Relaxed structures: Cd5S3SeTe

In Cd5S3SeTe at 8 GPa, every Cd atom was replaced by Mg or Hg. Each began in the structure of Cd5S3SeTe, and the atoms and the lattice relaxed at 8 GPa within its symmetry.

Mg5S3SeTe (Imm2), at 8 GPa, relaxed in PBE (VASP):
{"group": "Imm2", "cell": {"a": 4.461, "b": 4.482, "c": 21.008}, "sites": [["Mg", "2a", 0, 0, 0.105], ["Mg", "2a", 0, 0, 0.3015], ["Mg", "2a", 0, 0, 0.5206], ["Mg", "2a", 0, 0, 0.6919], ["Mg", "2a", 0, 0, 0.88], ["S", "2b", 0, 0.5, 0.0642], ["S", "2b", 0, 0.5, 0.6479], ["S", "2b", 0, 0.5, 0.8404], ["Se", "2b", 0, 0.5, 0.2478], ["Te", "2b", 0, 0.5, 0.4508]]}

Hg5S3SeTe (Imm2), at 8 GPa, relaxed in PBE (VASP):
{"group": "Imm2", "cell": {"a": 4.233, "b": 4.233, "c": 29.019}, "sites": [["Hg", "2a", 0, 0, 0.1032], ["Hg", "2a", 0, 0, 0.299], ["Hg", "2a", 0, 0, 0.5102], ["Hg", "2a", 0, 0, 0.6956], ["Hg", "2a", 0, 0, 0.8921], ["S", "2b", 0, 0.5, 0.0568], ["S", "2b", 0, 0.5, 0.6493], ["S", "2b", 0, 0.5, 0.8454], ["Se", "2b", 0, 0.5, 0.2473], ["Te", "2b", 0, 0.5, 0.4511]]}
